Relaxed structures: Ge3Si3N8

One point defect at a time was put into Ge3Si3N8: Si-on-Ge antisite (site 1 of 3); Si-on-Ge antisite (site 2 of 3). The perfect cell has 28 atoms. Its lattice was held, and the atoms relaxed.

A neutral Si-on-Ge antisite (site 1 of 3) in Ge3Si3N8 (Cc), 28-atom cell, relaxed in PBE:
28
Lattice="0.0319 0 5.8248 4.0396 -6.9667 0.022 4.0396 6.9667 0.022" pbc="T T T"
N 4.038 -6.85 0.069
Si 3.729 -5.134 0.064
N 5.261 -4.259 0.149
Ge 6.704 -1.127 0.094
Ge 1.703 -0.618 0.083
N 1.699 -2.491 0.217
N 5.054 -0.259 0.221
N 2.865 -4.68 1.536
N 2.638 0.021 1.54
N 6.816 -2.169 1.638
Ge 5.421 -3.389 1.815
Si 2.399 -2.997 1.773
Si 4.261 -0.55 1.784
N 3.967 -2.255 2.055
Ge 1.726 0.584 3.013
Ge 6.719 1.142 3.009
Si 3.758 5.136 3.007
N 4.055 6.854 3.005
N 5.065 0.28 3.127
N 5.277 4.214 3.128
N 1.746 2.425 3.196
N 2.857 4.684 4.449
N 2.68 -0.022 4.469
N 6.771 2.219 4.553
Si 4.294 0.579 4.701
Si 2.458 2.987 4.697
Si 5.446 3.372 4.712
N 4.062 2.307 4.96

A neutral Si-on-Ge antisite (site 2 of 3) in Ge3Si3N8 (Cc), 28-atom cell, relaxed in PBE:
28
Lattice="0.0319 0 5.8248 4.0396 -6.9667 0.022 4.0396 6.9667 0.022" pbc="T T T"
N 4.061 -6.873 0.083
Si 3.719 -5.167 0.084
N 5.222 -4.244 0.149
Ge 6.71 -1.131 0.082
Ge 1.739 -0.599 0.095
N 5.052 -0.277 0.202
N 1.757 -2.451 0.274
N 2.863 -4.725 1.603
N 6.811 -2.17 1.622
N 2.658 0.06 1.55
Ge 5.42 -3.385 1.817
Si 2.428 -3.002 1.797
Si 4.281 -0.53 1.788
N 3.983 -2.241 2.096
N 8.018 -0.054 3.019
Ge 1.693 0.586 3.011
Si 6.721 1.141 3.017
Si 3.734 5.174 2.987
N 5.142 0.327 3.102
N 5.262 4.282 3.068
N 1.733 2.427 3.192
N 2.684 -0.058 4.434
N 2.863 4.678 4.44
N 6.801 2.094 4.509
Si 4.302 0.556 4.672
Si 2.425 2.986 4.693
Ge 5.441 3.376 4.713
N 3.989 2.252 4.989
